Relaxed structures: CoPd5

In CoPd5, one Co atom in 4 was replaced by Ni, Cu or Ir. All runs used one cell of 24 atoms, in which the atoms and the lattice relaxed.

CoPd5 (R32), spin-polarized, relaxed in HISS:
{"group": "R32", "cell": {"a": 4.745, "c": 13.694}, "sites": [["Co", "3a", 0, 0, 0], ["Pd", "6c", 0, 0, 0.3331], ["Pd", "9e", 0, 0.3359, 0.5]]}

CoPd5 (R32), spin-polarized, relaxed in HSE06:
{"group": "R32", "cell": {"a": 4.749, "c": 13.634}, "sites": [["Co", "3a", 0, 0, 0], ["Pd", "6c", 0, 0, 0.3328], ["Pd", "9e", 0, 0.3353, 0.5]]}

Ni substituting for Co in CoPd5 (R32), 1 in 4, spin-polarized, relaxed in PBEsol:
{"group": "R32", "cell": {"a": 9.368, "c": 13.33}, "sites": [["Co", "9d", 0, 0.5003, 0], ["Ni", "3a", 0, 0, 0], ["Pd", "6c", 0, 0, 0.3346], ["Pd", "9e", 0, 0.3318, 0.5], ["Pd", "9e", 0, 0.8316, 0.5], ["Pd", "18f", 0, 0.5, 0.3342], ["Pd", "18f", 0.002, 0.8352, 0.1672]]}

Ni substituting for Co in CoPd5 (R32), 1 in 4, spin-polarized, relaxed in HISS:
{"group": "R32", "cell": {"a": 9.488, "c": 13.694}, "sites": [["Co", "9d", 0, 0.5023, 0], ["Ni", "3a", 0, 0, 0], ["Pd", "6c", 0, 0, 0.3325], ["Pd", "9e", 0, 0.3364, 0.5], ["Pd", "9e", 0, 0.8334, 0.5], ["Pd", "18f", 0.0015, 0.5008, 0.3342], ["Pd", "18f", 0.0079, 0.8374, 0.167]]}

Cu substituting for Co in CoPd5 (R32), 1 in 4, spin-polarized, relaxed in PBEsol:
{"group": "R32", "cell": {"a": 9.378, "c": 13.331}, "sites": [["Co", "9d", 0, 0.5003, 0], ["Cu", "3a", 0, 0, 0], ["Pd", "6c", 0, 0, 0.3345], ["Pd", "9e", 0, 0.3321, 0.5], ["Pd", "9e", 0, 0.8317, 0.5], ["Pd", "18f", 0.001, 0.5004, 0.3341], ["Pd", "18f", 0.0021, 0.8349, 0.1675]]}

Cu substituting for Co in CoPd5 (R32), 1 in 4, spin-polarized, relaxed in HISS:
{"group": "R32", "cell": {"a": 9.506, "c": 13.621}, "sites": [["Co", "9d", 0, 0.5012, 0], ["Cu", "3a", 0, 0, 0], ["Pd", "6c", 0, 0, 0.3344], ["Pd", "9e", 0, 0.3253, 0.5], ["Pd", "9e", 0, 0.8306, 0.5], ["Pd", "18f", 0.0002, 0.499, 0.3321], ["Pd", "18f", 0.0027, 0.8367, 0.8331]]}

Cu substituting for Co in CoPd5 (R32), 1 in 4, spin-polarized, relaxed in HSE06:
{"group": "R32", "cell": {"a": 9.495, "c": 13.607}, "sites": [["Co", "9d", 0, 0.501, 0], ["Cu", "3a", 0, 0, 0], ["Pd", "6c", 0, 0, 0.3331], ["Pd", "9e", 0, 0.3292, 0.5], ["Pd", "9e", 0, 0.8312, 0.5], ["Pd", "18f", 0.0002, 0.4996, 0.3321], ["Pd", "18f", 0.0019, 0.8353, 0.8332]]}

Ir substituting for Co in CoPd5 (R32), 1 in 4, spin-polarized, relaxed in PBEsol:
{"group": "R32", "cell": {"a": 9.392, "c": 13.372}, "sites": [["Co", "9d", 0, 0.4998, 0], ["Ir", "3a", 0, 0, 0], ["Pd", "6c", 0, 0, 0.3352], ["Pd", "9e", 0, 0.3311, 0.5], ["Pd", "9e", 0, 0.8319, 0.5], ["Pd", "18f", 0.0017, 0.5011, 0.3343], ["Pd", "18f", 0.0019, 0.8345, 0.168]]}

Ir substituting for Co in CoPd5 (R32), 1 in 4, spin-polarized, relaxed in HISS:
{"group": "R32", "cell": {"a": 9.503, "c": 13.653}, "sites": [["Co", "9d", 0, 0.4995, 0], ["Ir", "3a", 0, 0, 0], ["Pd", "6c", 0, 0, 0.3337], ["Pd", "9e", 0, 0.3322, 0.5], ["Pd", "9e", 0, 0.8323, 0.5], ["Pd", "18f", 0.0006, 0.5004, 0.3348], ["Pd", "18f", 0.0027, 0.8358, 0.1659]]}

Ir substituting for Co in CoPd5 (R32), 1 in 4, spin-polarized, relaxed in HSE06:
{"group": "R32", "cell": {"a": 9.511, "c": 13.608}, "sites": [["Co", "9d", 0, 0.4996, 0], ["Ir", "3a", 0, 0, 0], ["Pd", "6c", 0, 0, 0.3339], ["Pd", "9e", 0, 0.3311, 0.5], ["Pd", "9e", 0, 0.832, 0.5], ["Pd", "18f", 0.001, 0.5005, 0.3345], ["Pd", "18f", 0.001, 0.8349, 0.1661]]}
